Relaxed structures: RhCo

Biaxial strain was applied to RhCo in the (11-20) plane. Positive strain is tensile. Indices refer to the conventional cell of the ordered crystal (R-3m). On the cubic axes of the simpler crystal in which Co and Rh aren't told apart, (11-20) is of the type {110}. The atoms and the rest of the lattice relaxed, so that the only stress is the imposed one.

RhCo (R-3m), -1% biaxial strain in the (11-20) plane, spin-polarized, relaxed in PBEsol (VASP):
{"group": "C2/m", "cell": {"a": 4.459, "b": 2.618, "c": 8.349, "beta": 100.25}, "sites": [["Co", "4i", 0.1287, 0.5, 0.8861], ["Rh", "4i", 0.1213, 0, 0.3649]]}

RhCo (R-3m), -2% biaxial strain in the (11-20) plane, spin-polarized, relaxed in PBEsol (VASP):
{"group": "C2/m", "cell": {"a": 4.414, "b": 2.637, "c": 8.265, "beta": 100.25}, "sites": [["Co", "4i", 0.1291, 0.5, 0.8863], ["Rh", "4i", 0.1209, 0, 0.3646]]}

RhCo (R-3m), -3% biaxial strain in the (11-20) plane, spin-polarized, relaxed in PBEsol (VASP):
{"group": "C2/m", "cell": {"a": 4.368, "b": 2.658, "c": 8.18, "beta": 100.25}, "sites": [["Co", "4i", 0.1297, 0.5, 0.8865], ["Rh", "4i", 0.1204, 0, 0.3644]]}

RhCo (R-3m), -3% biaxial strain in the (11-20) plane, other dimensions held, spin-polarized, relaxed in PBEsol (VASP):
{"group": "C2/m", "cell": {"a": 4.368, "b": 2.6, "c": 8.18, "beta": 100.25}, "sites": [["Co", "4i", 0.1294, 0.5, 0.8864], ["Rh", "4i", 0.1208, 0, 0.3643]]}
